Relaxed structures: W3MoS3Se5

In W3MoS3Se5, one Se atom in 15 (site 1 of 5) was replaced by P or Cl. All runs used one cell of 36 atoms, in which the atoms and the lattice relaxed.

W3MoS3Se5 (P3m1), relaxed in rev-vdW-DF2 (VASP):
{"group": "P3m1", "cell": {"a": 3.25, "c": 25.648}, "sites": [["Mo", "1a", 0, 0, 0.8787], ["S", "1a", 0, 0, 0.0658], ["S", "1a", 0, 0, 0.1867], ["S", "1b", "1/3", "2/3", 0.4349], ["Se", "1a", 0, 0, 0.5559], ["Se", "1a", 0, 0, 0.689], ["Se", "1b", "1/3", "2/3", 0.308], ["Se", "1b", "1/3", "2/3", 0.8125], ["Se", "1b", "1/3", "2/3", 0.9448], ["W", "1a", 0, 0, 0.3749], ["W", "1b", "1/3", "2/3", 0.1263], ["W", "1b", "1/3", "2/3", 0.6224]]}

P substituting for Se (site 1 of 5) in W3MoS3Se5 (P3m1), 1 in 15, spin-polarized, relaxed in rev-vdW-DF2 (VASP):
{"group": "P31m", "cell": {"a": 5.632, "c": 25.428}, "sites": [["Mo", "3c", 0, 0.6667, 0.121], ["P", "1a", 0, 0, 0.6888], ["S", "1a", 0, 0, 0.5648], ["S", "2b", "1/3", "2/3", 0.5668], ["S", "3c", 0, 0.6663, 0.9324], ["S", "3c", 0, 0.6679, 0.8105], ["Se", "1a", 0, 0, 0.0543], ["Se", "1a", 0, 0, 0.1877], ["Se", "2b", "1/3", "2/3", 0.0543], ["Se", "2b", "1/3", "2/3", 0.1877], ["Se", "2b", "1/3", "2/3", 0.6934], ["Se", "3c", 0, 0.6664, 0.4465], ["Se", "3c", 0, 0.6667, 0.3123], ["W", "1a", 0, 0, 0.3795], ["W", "1a", 0, 0, 0.8716], ["W", "2b", "1/3", "2/3", 0.3794], ["W", "2b", "1/3", "2/3", 0.8714], ["W", "3c", 0, 0.6724, 0.6264]]}

Cl substituting for Se (site 1 of 5) in W3MoS3Se5 (P3m1), 1 in 15, relaxed in rev-vdW-DF2 (VASP):
{"group": "P31m", "cell": {"a": 5.619, "c": 25.565}, "sites": [["Cl", "1a", 0, 0, 0.6897], ["Mo", "3c", 0, 0.6667, 0.121], ["S", "1a", 0, 0, 0.5669], ["S", "2b", "1/3", "2/3", 0.5654], ["S", "3c", 0, 0.6666, 0.9334], ["S", "3c", 0, 0.6671, 0.8118], ["Se", "1a", 0, 0, 0.0545], ["Se", "1a", 0, 0, 0.1874], ["Se", "2b", "1/3", "2/3", 0.0545], ["Se", "2b", "1/3", "2/3", 0.1874], ["Se", "2b", "1/3", "2/3", 0.6944], ["Se", "3c", 0, 0.6666, 0.3113], ["Se", "3c", 0, 0.6668, 0.4451], ["W", "1a", 0, 0, 0.3782], ["W", "1a", 0, 0, 0.8727], ["W", "2b", "1/3", "2/3", 0.3783], ["W", "2b", "1/3", "2/3", 0.8726], ["W", "3c", 0, 0.6608, 0.6259]]}
